Relaxed structures: Sr2Si

Films of Sr2Si with (010) faces were cut to different thicknesses. Each has the bulk's composition, and bare surfaces. The in-plane lattice was held at the bulk's, and all atoms relaxed.

The (010) surface of Sr2Si (Pnma), 5.1 Å film, relaxed in PBEsol (Quantum ESPRESSO):
12
Lattice="9.4744 0 0 0 7.9621 0 0 0 15.5462" pbc="T T F"
Sr 1.184 0.69 6.354
Sr 5.922 0.69 6.354
Sr 3.553 4.671 6.354
Sr 8.29 4.671 6.354
Si 3.553 1.991 7.773
Si 8.29 1.991 7.773
Si 1.184 5.972 7.773
Si 5.922 5.972 7.773
Sr 1.184 3.291 9.192
Sr 5.921 3.291 9.192
Sr 3.553 7.272 9.192
Sr 8.29 7.272 9.192

The (010) surface of Sr2Si (Pnma), 10.2 Å film, relaxed in PBEsol (Quantum ESPRESSO):
24
Lattice="9.4744 0 0 0 7.9621 0 0 0 20.6385" pbc="T T F"
Sr 5.798 1.011 6.119
Sr 8.413 4.992 6.119
Sr 1.696 0.256 6.789
Si 8.601 1.987 6.791
Sr 3.041 4.237 6.789
Si 5.61 5.968 6.791
Si 3.8 1.909 8.771
Si 0.937 5.89 8.771
Sr 6.388 3.749 8.892
Sr 7.824 7.731 8.892
Sr 0.755 2.773 9.205
Sr 3.982 6.754 9.205
Sr 5.492 1.208 11.434
Sr 8.719 5.189 11.434
Sr 1.65 0.232 11.746
Sr 3.087 4.213 11.746
Si 8.537 2.072 11.867
Si 5.674 6.053 11.867
Si 3.864 1.995 13.847
Sr 6.433 3.725 13.849
Si 0.873 5.976 13.847
Sr 7.778 7.706 13.849
Sr 1.061 2.97 14.519
Sr 3.676 6.951 14.519
